MoCr5 (Cmmm)

The starting structure is a calculated one from the Alexandria database (agm001194986).

VASP relaxed the cell in r2SCAN, with PBE PAW potentials (Cr, Mo_sv), a 450 eV cutoff, Gaussian smearing of 0.1 eV. That geometry also served for RPA@r2SCAN (VASP). A copy was also relaxed with PBEsol (VASP).

Computing times, on virtual CPUs of a shared Intel Xeon server
Method | k-points | One run
r2SCAN (VASP) | 10×10×14 | not given
r2SCAN (GPAW) | 10×10×14 | 10 min on 8 CPUs
PBEsol (VASP) | 10×10×14 | not given
r2SCAN+rVV10 (VASP) | 10×10×14 | not given
RPA@r2SCAN (VASP) | n/a | not given
One run is the wall time to compute the 6-atom cell from scratch, at fixed geometry with those k-points, plus any analysis of its bands, orbitals and charges, which differs between methods. The RPA's time for a cell covers about twenty starts of its program, on the primitive cell and several k-meshes, which count as one run.

The properties listed below are for a state with no moment on Cr. The RPA's numerical error is about 5 meV per atom in a crystal with a clear gap and 15 in one without, or at times three times that, so it doesn't resolve smaller differences. Its formation energies count from magnetic elements whose own energies can be 0.1 to 0.2 eV per atom off. The density of states is a broadened average over interpolated bands, and can be 20% or more from the value at the Fermi level itself. The k-mesh alone can make changes of about 3% in the density of states, so its trend here is hardly resolved. A review of the runs doubts the formation energy from r2SCAN (VASP) and r2SCAN+rVV10 (VASP), as a missing or small moment may come from starting with too little spin, or none.

data_MoCr5
_symmetry_space_group_name_H-M 'Cmmm'
_symmetry_Int_Tables_number 65
_cell_length_a 4.095
_cell_length_b 12.207
_cell_length_c 2.891
_cell_angle_alpha 90
_cell_angle_beta 90
_cell_angle_gamma 90
loop_
_atom_site_label
_atom_site_fract_x
_atom_site_fract_y
_atom_site_fract_z
Cr1 0 0.5 0.5
Cr2 0 0.3303 0
Cr3 0 0.1724 0.5
Mo1 0 0 0

At 0 K, the machine-learned potential SevenNet-0 finds no imaginary vibration in a supercell of 12 atoms. In r2SCAN it is unstable against its elements.

Property | r2SCAN | PBEsol | RPA@r2SCAN
Formation energy (eV/atom) | 0.293 | 0.059 | 0.052
Volume per atom (Å³) | 12.04 | 11.90 | n/a
Density of states within 0.4 eV of E_F (states/eV per atom) | 0.69 | 0.79 | n/a

It has no band gap in r2SCAN, and the states at the Fermi level are mainly Cr d.